Computed properties of Sn2SiGe3 (Cm)

This crystal was derived from SnSi2 (C2/m; itself made from Si by substitution) by replacing 75% of the Si by Ge in an ordered pattern.

Method
We optimised the atoms and lattice with plane-wave PBE, keeping the symmetry. For comparison we relaxed it with the machine-learned potential PET-OMAD-S and r2SCAN.

Computing times, on virtual CPUs of a shared Intel Xeon (Granite Rapids) server
Method | k-points | One run
PBE | 10×10×8 | 4.4 min on 2 CPUs
r2SCAN | 10×10×8 | 2.6 min on 2 CPUs
PET-OMAD-S | n/a | under 1 s on 1 CPU
One run is the wall time to compute the 6-atom cell from scratch, at fixed geometry with those k-points, plus any analysis of its bands, orbitals and charges, which differs between methods.

The density of states is a broadened average over interpolated bands, and can be 20% or more from the value at the Fermi level itself.

Structure
The crystal is monoclinic (Cm). Its primitive cell in fractional coordinates:
a, b, c = 7.326, 7.326, 6.03 Å; α, β, γ = 113.93°, 113.93°, 33.61°
Ge 0.5849 0.5849 0.1865
Ge 0.4127 0.4127 0.8156
Ge 0.7443 0.7443 0.1002
Si 0.2561 0.2561 0.8921
Sn 0.094 0.094 0.4613
Sn 0.908 0.908 0.5444

Stability
At 0 K, PET-OMAD-S finds no imaginary vibration in a supercell of 48 atoms. In PBE it is unstable against its elements.

Properties
Property | PBE | PET-OMAD-S | r2SCAN
Band gap (eV) | 0.00 | n/a | 0.12
Formation energy (eV/atom) | 0.060 | 0.054 | 0.061
Volume per atom (Å³) | 27.04 | 25.83 | 26.04
Bulk modulus (GPa) | n/a | 57 | n/a
Density of states within 0.4 eV of E_F (states/eV per atom) | 0.07 | n/a | n/a

It has no band gap in PBE.